Relaxed structures: Ga2AlP2As

A uniaxial stress strained Ga2AlP2As along [100]. Positive strain is tensile. Indices refer to the conventional cell of the ordered crystal (Cm). The atoms and the rest of the lattice relaxed, so that the only stress is the imposed one.

Ga2AlP2As (Cm), relaxed in r2SCAN:
{"group": "Cm", "cell": {"a": 20.312, "b": 3.913, "c": 6.772, "beta": 109.47}, "sites": [["Al", "2a", 0.1679, 0.5, 0.9944], ["Al", "2a", 0.3338, 0, 0.0018], ["As", "2a", 0.1255, 0, 0.1265], ["As", "2a", 0.4576, 0.5, 0.6234], ["Ga", "2a", 0.002, 0.5, 0.496], ["Ga", "2a", 0.1682, 0, 0.5081], ["Ga", "2a", 0.3298, 0.5, 0.4951], ["Ga", "2a", 0.4982, 0.5, 0.005], ["P", "2a", 0.1258, 0.5, 0.6243], ["P", "2a", 0.2918, 0, 0.6274], ["P", "2a", 0.2918, 0.5, 0.1222], ["P", "2a", 0.4577, 0, 0.126]]}

Ga2AlP2As (Cm), relaxed in PBEsol:
{"group": "Cm", "cell": {"a": 20.273, "b": 3.906, "c": 6.759, "beta": 109.46}, "sites": [["Al", "2a", 0.1679, 0.5, 0.9939], ["Al", "2a", 0.3338, 0, 0.0019], ["As", "2a", 0.1254, 0, 0.1268], ["As", "2a", 0.4575, 0.5, 0.6234], ["Ga", "2a", 0.002, 0.5, 0.4959], ["Ga", "2a", 0.1683, 0, 0.5086], ["Ga", "2a", 0.3297, 0.5, 0.4949], ["Ga", "2a", 0.4981, 0.5, 0.0051], ["P", "2a", 0.1258, 0.5, 0.6237], ["P", "2a", 0.2918, 0, 0.6272], ["P", "2a", 0.2918, 0.5, 0.1224], ["P", "2a", 0.4578, 0, 0.1261]]}

Ga2AlP2As (Cm), -0.8% uniaxial strain along [100], relaxed in r2SCAN:
{"group": "Cm", "cell": {"a": 20.15, "b": 3.922, "c": 6.766, "beta": 109.13}, "sites": [["Al", "2a", 0.1678, 0.5, 0.994], ["Al", "2a", 0.3336, 0, 0.0015], ["As", "2a", 0.1257, 0, 0.1269], ["As", "2a", 0.4577, 0.5, 0.6237], ["Ga", "2a", 0.0018, 0.5, 0.4956], ["Ga", "2a", 0.1681, 0, 0.5079], ["Ga", "2a", 0.3297, 0.5, 0.4948], ["Ga", "2a", 0.4981, 0.5, 0.0048], ["P", "2a", 0.1259, 0.5, 0.6244], ["P", "2a", 0.2919, 0, 0.6276], ["P", "2a", 0.292, 0.5, 0.1225], ["P", "2a", 0.4578, 0, 0.1262]]}

Ga2AlP2As (Cm), -0.8% uniaxial strain along [100], relaxed in PBEsol:
{"group": "Cm", "cell": {"a": 20.111, "b": 3.916, "c": 6.754, "beta": 109.12}, "sites": [["Al", "2a", 0.1678, 0.5, 0.9935], ["Al", "2a", 0.3336, 0, 0.0015], ["As", "2a", 0.1256, 0, 0.1272], ["As", "2a", 0.4577, 0.5, 0.6238], ["Ga", "2a", 0.0018, 0.5, 0.4955], ["Ga", "2a", 0.1682, 0, 0.5084], ["Ga", "2a", 0.3295, 0.5, 0.4947], ["Ga", "2a", 0.498, 0.5, 0.005], ["P", "2a", 0.1259, 0.5, 0.6238], ["P", "2a", 0.292, 0, 0.6275], ["P", "2a", 0.292, 0.5, 0.1228], ["P", "2a", 0.4579, 0, 0.1264]]}

Ga2AlP2As (Cm), +0.8% uniaxial strain along [100], relaxed in r2SCAN:
{"group": "Cm", "cell": {"a": 20.372, "b": 3.904, "c": 6.776, "beta": 108.97}, "sites": [["Al", "2a", 0.1681, 0.5, 0.3414], ["Al", "2a", 0.3339, 0, 0.6657], ["As", "2a", 0.1252, 0, 0.1244], ["As", "2a", 0.4574, 0.5, 0.2917], ["Ga", "2a", 0.0022, 0.5, 0.508], ["Ga", "2a", 0.1683, 0, 0.8285], ["Ga", "2a", 0.33, 0.5, 0.1645], ["Ga", "2a", 0.4984, 0.5, 0.9916], ["P", "2a", 0.1257, 0.5, 0.6274], ["P", "2a", 0.2916, 0.5, 0.4613], ["P", "2a", 0.2916, 0, 0.956], ["P", "2a", 0.4576, 0, 0.7894]]}

Ga2AlP2As (Cm), +0.8% uniaxial strain along [100], relaxed in PBEsol:
{"group": "Cm", "cell": {"a": 20.333, "b": 3.897, "c": 6.763, "beta": 108.97}, "sites": [["Al", "2a", 0.1681, 0.5, 0.3419], ["Al", "2a", 0.334, 0, 0.6658], ["As", "2a", 0.1252, 0, 0.1239], ["As", "2a", 0.4573, 0.5, 0.2916], ["Ga", "2a", 0.0022, 0.5, 0.5081], ["Ga", "2a", 0.1685, 0, 0.8282], ["Ga", "2a", 0.3298, 0.5, 0.1644], ["Ga", "2a", 0.4983, 0.5, 0.9913], ["P", "2a", 0.1257, 0.5, 0.6279], ["P", "2a", 0.2916, 0, 0.9562], ["P", "2a", 0.2917, 0.5, 0.4612], ["P", "2a", 0.4577, 0, 0.7895]]}

Ga2AlP2As (Cm), +1.6% uniaxial strain along [100], relaxed in r2SCAN:
{"group": "Cm", "cell": {"a": 20.431, "b": 3.895, "c": 6.781, "beta": 108.46}, "sites": [["Al", "2a", 0.1682, 0.5, 0.3414], ["Al", "2a", 0.3341, 0, 0.6657], ["As", "2a", 0.125, 0, 0.1244], ["As", "2a", 0.4573, 0.5, 0.2918], ["Ga", "2a", 0.0023, 0.5, 0.5079], ["Ga", "2a", 0.1685, 0, 0.8286], ["Ga", "2a", 0.3301, 0.5, 0.1645], ["Ga", "2a", 0.4985, 0.5, 0.9917], ["P", "2a", 0.1256, 0.5, 0.6274], ["P", "2a", 0.2914, 0.5, 0.4613], ["P", "2a", 0.2915, 0, 0.9559], ["P", "2a", 0.4575, 0, 0.7895]]}

Ga2AlP2As (Cm), +1.6% uniaxial strain along [100], relaxed in PBEsol:
{"group": "Cm", "cell": {"a": 20.39, "b": 3.888, "c": 6.768, "beta": 108.45}, "sites": [["Al", "2a", 0.1683, 0.5, 0.3418], ["Al", "2a", 0.3342, 0, 0.6657], ["As", "2a", 0.1249, 0, 0.1239], ["As", "2a", 0.4572, 0.5, 0.2917], ["Ga", "2a", 0.0024, 0.5, 0.5081], ["Ga", "2a", 0.1686, 0, 0.8283], ["Ga", "2a", 0.3299, 0.5, 0.1644], ["Ga", "2a", 0.4984, 0.5, 0.9913], ["P", "2a", 0.1256, 0.5, 0.6279], ["P", "2a", 0.2915, 0, 0.9561], ["P", "2a", 0.2915, 0.5, 0.4612], ["P", "2a", 0.4576, 0, 0.7895]]}

Ga2AlP2As (Cm), +1.6% uniaxial strain along [100], other dimensions held, relaxed in r2SCAN:
{"group": "Cm", "cell": {"a": 20.511, "b": 3.913, "c": 6.784, "beta": 108.75}, "sites": [["Al", "2a", 0.1682, 0.5, 0.3414], ["Al", "2a", 0.3341, 0, 0.6657], ["As", "2a", 0.1251, 0, 0.1245], ["As", "2a", 0.4573, 0.5, 0.2918], ["Ga", "2a", 0.0023, 0.5, 0.5079], ["Ga", "2a", 0.1684, 0, 0.8286], ["Ga", "2a", 0.3301, 0.5, 0.1645], ["Ga", "2a", 0.4985, 0.5, 0.9917], ["P", "2a", 0.1257, 0.5, 0.6273], ["P", "2a", 0.2914, 0, 0.9559], ["P", "2a", 0.2915, 0.5, 0.4613], ["P", "2a", 0.4575, 0, 0.7894]]}

Ga2AlP2As (Cm), +1.6% uniaxial strain along [100], other dimensions held, relaxed in PBEsol:
{"group": "Cm", "cell": {"a": 20.474, "b": 3.906, "c": 6.771, "beta": 108.76}, "sites": [["Al", "2a", 0.1658, 0.5, 0.3342], ["Al", "2a", 0.3317, 0, 0.6581], ["As", "2a", 0.0428, 0, 0.7083], ["As", "2a", 0.375, 0.5, 0.876], ["Ga", "2a", 0.0016, 0, 0.0086], ["Ga", "2a", 0.1701, 0, 0.8356], ["Ga", "2a", 0.3314, 0.5, 0.1717], ["Ga", "2a", 0.4976, 0, 0.4919], ["P", "2a", 0.0424, 0.5, 0.2106], ["P", "2a", 0.2085, 0, 0.5387], ["P", "2a", 0.2086, 0.5, 0.044], ["P", "2a", 0.3744, 0, 0.3722]]}
